Crystal record: Li5MnF8 (Cmmm)

The starting structure is Materials Project mp-1177082.

Method
VASP relaxed the atoms and the lattice in PBE+U, with PBE PAW potentials (Li_sv, F, Mn_pv), a 520 eV cutoff, Gaussian smearing of 0.05 eV, U = 3.9 eV on Mn d and 5×5×4 k-points along the computed cell's own vectors. r2SCAN was run once at that geometry, with no U, from the same starting spins. The spins are collinear and spin–orbit coupling is left out, so no moment has an orbital part. An atom's moment is the part within a sphere round it, so the atoms' moments needn't add up to the cell's. In a test, such moments on V to Ni lay typically 0.2 to 0.4 μB from measured ordered moments. In a test, a search of spin orders like the one below ended with antiparallel spins for three in four known antiferromagnets, and with parallel ones for seven in eight ferromagnets.

Computing times, on virtual CPUs of a shared Intel Xeon server
Method | k-points | Work | Runs | Total CPU time
PBE+U (VASP) | 5×5×4 | 1 cell of 14 atoms, relaxed | 6 | 3.1 h
r2SCAN (VASP) | 5×5×4 | 1 cell of 14 atoms, fixed geometry | 1 | 21 min
A total includes any relaxation, mostly from another method's geometry, and further runs for band edges, spin states, other properties or references, whose cells and meshes can differ.

A machine-learned potential finds that the relaxed structure, once disturbed, distorts and gains about 15 meV per atom or more. The PBE+U formation energy is against the pure elements, each relaxed by the same method but with no U on Mn. It includes the fitted corrections of Wang et al. (2021) that the Materials Project uses: −0.462 eV for each F and −1.668 eV for each Mn. In a test on known compounds, such values lay typically 0.05 eV per atom from measured enthalpies, and over 0.18 in one case of ten. It doesn't show whether the crystal is stable against other compounds.

Structure
The crystal is orthorhombic (Cmmm). Its 14-atom cell in extended XYZ format, in Å:
14
Lattice="2.8344 -4.465 0 2.8344 4.465 0 0 0 5.8023" pbc="T T T"
Li 1.417 -2.233 1.365
Li 1.417 -2.233 4.437
Li 2.834 0 0
Li 1.417 2.233 4.437
Li 1.417 2.233 1.365
F 2.834 -2.018 0
F 2.834 -2.104 2.901
F 1.541 0 4.277
F 4.127 0 4.277
F 1.541 0 1.526
F 4.127 0 1.526
F 2.834 2.104 2.901
F 2.834 2.018 0
Mn 2.834 0 2.901

Spin moments in μB, in the same order of atoms:
PBE+U: 0.00 0.00 0.00 0.00 0.00 0.00 0.05 0.00 0.00 0.00 0.00 0.05 0.00 3.81
r2SCAN: 0.00 0.00 0.00 0.00 0.00 0.00 0.06 0.01 0.01 0.01 0.01 0.06 0.00 3.73

Results
Property | Method and value
Net spin moment of the 14-atom cell | PBE+U gives 4.00 μB, r2SCAN gives 4.00 μB
Formation energy | PBE+U gives −3.053 eV/atom
Volume | PBE+U gives 10.49 Å³ per atom

In PBE+U the state given has parallel spins, and a gap at the computed k-points. Its spins started with sizes of 5 μB on Mn. The crystal was first relaxed from a start with parallel spins, and two other patterns of signs were then tried at that geometry. The first state is the one given. The nearest other had antiparallel spins that cancel, and lay within 1 meV per atom of Mn of it, above or below. So small a difference leaves the true order open. The relaxation kept the symmetry of the atoms and their starting spins. Any distortions of under 0.02 Å were then averaged out.